Relaxed structures: PtPd3

Films of PtPd3 with (100) faces were cut to different thicknesses. Each has the bulk's composition, and bare surfaces. The in-plane lattice was held at the bulk's, and all atoms relaxed.

PtPd3 (I4/mmm), relaxed in r2SCAN:
{"group": "I4/mmm", "cell": {"a": 3.921, "c": 7.79}, "sites": [["Pd", "2a", 0, 0, 0], ["Pd", "4d", 0, 0.5, 0.25], ["Pt", "2b", 0, 0, 0.5]]}

PtPd3 (I4/mmm), relaxed in PBEsol:
{"group": "I4/mmm", "cell": {"a": 3.888, "c": 7.747}, "sites": [["Pd", "2a", 0, 0, 0], ["Pd", "4d", 0, 0.5, 0.25], ["Pt", "2b", 0, 0, 0.5]]}

PtPd3 (I4/mmm), relaxed in r2SCAN+SOC:
{"group": "I4/mmm", "cell": {"a": 3.916, "c": 7.818}, "sites": [["Pd", "2a", 0, 0, 0], ["Pd", "4d", 0, 0.5, 0.25], ["Pt", "2b", 0, 0, 0.5]]}

The (100) surface of PtPd3 (I4/mmm), 3.9 Å film, relaxed in r2SCAN:
8
Lattice="3.9215 0 0 0 7.7902 0 0 0 14.9436" pbc="T T F"
Pd 1.961 3.895 6.331
Pd 0 1.783 6.498
Pd 0 6.007 6.498
Pt 1.961 0 6.798
Pt 0 3.895 8.146
Pd 1.961 2.112 8.445
Pd 1.961 5.678 8.445
Pd 0 0 8.613

The (100) surface of PtPd3 (I4/mmm), 3.9 Å film, relaxed in PBEsol:
8
Lattice="3.8876 0 0 0 7.7471 0 0 0 14.9436" pbc="T T F"
Pd 1.944 3.874 6.38
Pd 0 1.803 6.515
Pd 0 5.944 6.515
Pt 1.944 0 6.756
Pt 0 3.874 8.188
Pd 1.944 2.071 8.428
Pd 1.944 5.676 8.428
Pd 0 0 8.564

The (100) surface of PtPd3 (I4/mmm), 3.9 Å film, relaxed in r2SCAN+SOC:
8
Lattice="3.9164 0 0 0 7.8177 0 0 0 14.9436" pbc="T T F"
Pd 1.958 3.909 6.332
Pd 0 1.791 6.507
Pd 0 6.026 6.507
Pt 1.958 0 6.797
Pt 0 3.909 8.147
Pd 1.958 2.117 8.437
Pd 1.958 5.7 8.437
Pd 0 0 8.611

The (100) surface of PtPd3 (I4/mmm), 5.8 Å film, relaxed in r2SCAN:
12
Lattice="3.9215 0 0 0 7.7902 0 0 0 16.8871" pbc="T T F"
Pd 0 1.897 6.447
Pd 0 5.893 6.447
Pd 1.961 3.895 6.548
Pt 1.961 0 6.597
Pd 0 0 8.444
Pd 1.961 1.965 8.444
Pt 0 3.895 8.444
Pd 1.961 5.825 8.444
Pt 1.961 0 10.29
Pd 1.961 3.895 10.339
Pd 0 1.897 10.44
Pd 0 5.893 10.44

The (100) surface of PtPd3 (I4/mmm), 5.8 Å film, relaxed in PBEsol:
12
Lattice="3.8876 0 0 0 7.7471 0 0 0 16.8871" pbc="T T F"
Pd 0 1.892 6.479
Pd 0 5.855 6.479
Pt 1.944 0 6.608
Pd 1.944 3.874 6.566
Pd 0 0 8.444
Pd 1.944 1.953 8.444
Pt 0 3.874 8.444
Pd 1.944 5.794 8.444
Pt 1.944 0 10.279
Pd 1.944 3.874 10.321
Pd 0 1.892 10.408
Pd 0 5.855 10.408

The (100) surface of PtPd3 (I4/mmm), 5.8 Å film, relaxed in r2SCAN+SOC:
12
Lattice="3.9164 0 0 0 7.8177 0 0 0 16.8871" pbc="T T F"
Pd 0 1.9 6.458
Pd 1.958 3.909 6.548
Pd 0 5.917 6.458
Pt 1.958 0 6.599
Pd 0 0 8.444
Pd 1.958 1.973 8.444
Pt 0 3.909 8.444
Pd 1.958 5.844 8.444
Pt 1.958 0 10.288
Pd 1.958 3.909 10.339
Pd 0 1.9 10.43
Pd 0 5.917 10.43

The (100) surface of PtPd3 (I4/mmm), 7.8 Å film, relaxed in r2SCAN:
16
Lattice="3.9215 0 0 0 7.7902 0 0 0 18.8307" pbc="T T F"
Pd 0 1.867 6.467
Pd 1.961 3.895 6.51
Pd 0 5.923 6.467
Pt 1.961 0 6.606
Pd 1.961 1.953 8.43
Pt 0 3.895 8.391
Pd 1.961 5.837 8.43
Pd 0 0 8.513
Pd 1.961 3.895 10.317
Pt 1.961 0 10.44
Pd 0 1.942 10.4
Pd 0 5.848 10.4
Pt 0 3.895 12.225
Pd 0 0 12.32
Pd 1.961 2.028 12.364
Pd 1.961 5.762 12.364

The (100) surface of PtPd3 (I4/mmm), 7.8 Å film, relaxed in PBEsol:
16
Lattice="3.8876 0 0 0 7.7471 0 0 0 18.8307" pbc="T T F"
Pd 0 1.869 6.507
Pd 1.944 3.874 6.535
Pd 0 5.878 6.507
Pt 1.944 0 6.623
Pd 1.944 1.944 8.442
Pt 0 3.874 8.403
Pd 1.944 5.804 8.442
Pd 0 0 8.508
Pd 1.944 3.874 10.323
Pt 1.944 0 10.428
Pd 0 1.93 10.388
Pd 0 5.817 10.388
Pt 0 3.874 12.208
Pd 0 0 12.296
Pd 1.944 2.004 12.324
Pd 1.944 5.743 12.324

The (100) surface of PtPd3 (I4/mmm), 7.8 Å film, relaxed in r2SCAN+SOC:
16
Lattice="3.9164 0 0 0 7.8177 0 0 0 18.8307" pbc="T T F"
Pd 0 1.871 6.472
Pd 1.958 3.909 6.507
Pd 0 5.947 6.472
Pt 1.958 0 6.611
Pd 1.958 1.961 8.431
Pt 0 3.909 8.385
Pd 1.958 5.857 8.431
Pd 0 0 8.514
Pd 1.958 3.909 10.317
Pt 1.958 0 10.445
Pd 0 1.948 10.4
Pd 0 5.87 10.4
Pt 0 3.909 12.219
Pd 0 0 12.324
Pd 1.958 2.038 12.358
Pd 1.958 5.78 12.358
